Relaxed structures: Bi2Se3

In Bi2Se3, every Bi atom was replaced by P, As, In or Sb. Each began in the structure of Bi2Se3, and the atoms and the lattice relaxed within its symmetry.

Bi2Se3 (R-3m), relaxed in PBE+D3 (CP2K):
{"group": "R-3m", "cell": {"a": 4.196, "c": 28.555}, "sites": [["Bi", "6c", 0, 0, 0.4008], ["Se", "3a", 0, 0, 0], ["Se", "6c", 0, 0, 0.211]]}

P2Se3 (R-3m), unstable to distortion according to a learned potential, relaxed in r2SCAN+rVV10 (VASP):
{"group": "R-3m", "cell": {"a": 3.626, "c": 27.591}, "sites": [["P", "6c", 0, 0, 0.3936], ["Se", "3a", 0, 0, 0], ["Se", "6c", 0, 0, 0.222]]}

P2Se3 (R-3m), unstable to distortion according to a learned potential, relaxed in PBE+D3 (CP2K):
{"group": "R-3m", "cell": {"a": 3.655, "c": 27.411}, "sites": [["P", "6c", 0, 0, 0.3939], ["Se", "3a", 0, 0, 0], ["Se", "6c", 0, 0, 0.2208]]}

As2Se3 (R-3m), relaxed in PBE+D3 (CP2K):
{"group": "R-3m", "cell": {"a": 3.81, "c": 28.065}, "sites": [["As", "6c", 0, 0, 0.3957], ["Se", "3a", 0, 0, 0], ["Se", "6c", 0, 0, 0.2188]]}

In2Se3 (R-3m), unstable to distortion according to a learned potential, relaxed in PBE+D3 (CP2K):
{"group": "R-3m", "cell": {"a": 4.006, "c": 27.844}, "sites": [["In", "6c", 0, 0, 0.4005], ["Se", "3a", 0, 0, 0], ["Se", "6c", 0, 0, 0.2177]]}

Sb2Se3 (R-3m), relaxed in PBE+D3 (CP2K):
{"group": "R-3m", "cell": {"a": 4.085, "c": 28.4}, "sites": [["Sb", "6c", 0, 0, 0.3994], ["Se", "3a", 0, 0, 0], ["Se", "6c", 0, 0, 0.2125]]}
